Crystal record: Y2Ir2AlGa2 (Cm)

Y2Ir2AlGa2 was derived from La2Ir2Al3 (C2/m) by replacing 66.7% of the Al by Ga in an ordered pattern, then replacing La by Y.

Method
We optimised the atoms and lattice with plane-wave r2SCAN in our DFT code, keeping the symmetry. We then ran the hybrid HSE06 (our DFT code) on the result. For comparison we relaxed it with PBEsol (our DFT code) and the machine-learned potential MACE-MPA-0.

Computing times, on virtual CPUs of a shared AMD EPYC server
Method | k-points | One run
r2SCAN (our DFT code) | 11×11×6 | 3.4 min on 1 CPU
r2SCAN (VASP) | 11×11×6 | not given
PBEsol (our DFT code) | 11×11×6 | 2.1 min on 1 CPU
HSE06 (our DFT code) | 10×10×6 | 73 s on 12 CPUs
HSE12s (our DFT code) | 10×10×6 | 78 s on 12 CPUs
MACE-MPA-0 | n/a | under 1 s on 1 CPU
One run is the wall time to compute the 7-atom cell from scratch, at fixed geometry with those k-points, plus any analysis of its bands, orbitals and charges, which differs between methods.

HSE06 tends to make a metal's bands too wide and its moments too large, so a GGA is often nearer to measurement. The density of states is a broadened average over interpolated bands, and can be 20% or more from the value at the Fermi level itself.

Structure
{"space_group": "Cm (No. 8)", "abc_angstrom": [10.158, 4.106, 7.01], "angles": [90, 114.72, 90], "sites": [["Ga", "2a", 0.0034, 0, 0], ["Ga", "2a", 0.1364, 0, 0.4437], ["Al", "2a", 0.8533, 0, 0.5582], ["Y", "2a", 0.3551, 0, 0.2295], ["Y", "2a", 0.6467, 0, 0.7751], ["Ir", "2a", 0.3662, 0, 0.7933], ["Ir", "2a", 0.6389, 0, 0.2003]]}

Properties
Property | Method and value
Formation energy (eV/atom) | r2SCAN gives −0.892, PBEsol gives −0.808, MACE-MPA-0 gives −0.811
Volume per atom (Å³) | r2SCAN gives 18.97, PBEsol gives 18.52, MACE-MPA-0 gives 19.11
Bulk modulus (GPa) | MACE-MPA-0 gives 99
Density of states within 0.4 eV of E_F (states/eV per atom) | r2SCAN gives 0.46, HSE06 gives 0.39, PBEsol gives 0.51

It has no band gap in r2SCAN. It has none in HSE06 or HSE12s either.

Stability
At 0 K, PBEsol finds no imaginary vibration at the zone centre.